VRhAs (Pnma)

The starting structure is Materials Project mp-20395.

Method
VASP relaxed the atoms and the lattice in PBE, with PBE PAW potentials (V_pv, As, Rh_pv), a 520 eV cutoff, Gaussian smearing of 0.1 eV and 4×7×4 k-points along the computed cell's own vectors. The spins are collinear and spin–orbit coupling is left out, so no moment has an orbital part. An atom's moment is the part within a sphere round it, so the atoms' moments needn't add up to the cell's. In a test, such moments on V to Ni lay typically 0.2 to 0.4 μB from measured ordered moments. In a test, a search of spin orders like the one below ended with antiparallel spins for three in four known antiferromagnets, and with parallel ones for seven in eight ferromagnets.

Computing times, on virtual CPUs of a shared server
Method | k-points | Work | Runs | Total CPU time
PBE (VASP) | 4×7×4 | 1 cell of 12 atoms, relaxed | 9 | 4.1 h
A total includes any relaxation, mostly from another method's geometry, and further runs for band edges, spin states, other properties or references, whose cells and meshes can differ.

The PBE formation energy is against the pure elements, each relaxed by the same method, and has no fitted corrections. In a test on known compounds, such values lay typically 0.05 eV per atom from measured enthalpies, and over 0.18 in one case of ten. It doesn't show whether the crystal is stable against other compounds.

Structure
The crystal is orthorhombic (Pnma). Its 12-atom cell in JSON:
{"lattice_angstrom": [[6.195, 0.0, 0.0], [0.0, 3.9063, 0.0], [0.0, 0.0, 7.3015]], "species": ["V", "V", "V", "V", "As", "As", "As", "As", "Rh", "Rh", "Rh", "Rh"], "fractional": [[0.9687, 0.25, 0.8197], [0.4687, 0.25, 0.6803], [0.0313, 0.75, 0.1803], [0.5313, 0.75, 0.3197], [0.7466, 0.75, 0.6201], [0.7534, 0.25, 0.1201], [0.2466, 0.75, 0.8799], [0.2534, 0.25, 0.3799], [0.8545, 0.25, 0.4372], [0.3545, 0.25, 0.0628], [0.6455, 0.75, 0.9372], [0.1455, 0.75, 0.5628]]}

Spin moments in μB, in the same order of atoms:
PBE: 1.52 −1.52 −1.52 1.52 −0.01 −0.01 0.01 0.01 −0.01 0.01 −0.01 0.01

Results
Net spin moment of the 12-atom cell: PBE gives 0.00 μB
Formation energy: PBE gives −0.471 eV/atom
Volume: PBE gives 14.72 Å³ per atom

In PBE the state given has antiparallel spins that cancel, and no gap or one of under 0.1 eV. Its spins started with sizes of 2.5 μB on V. The crystal was first relaxed from a start with parallel spins, and two other patterns of signs were then tried at that geometry. The lower lay 22 meV per atom of V below the first state, so it was relaxed in its turn and is the one given. The first had parallel spins, with a net moment of 3.90 μB for this cell. An order that wasn't tried may lie lower. The relaxation kept the symmetry of the atoms and their starting spins. Any distortions of under 0.02 Å were then averaged out.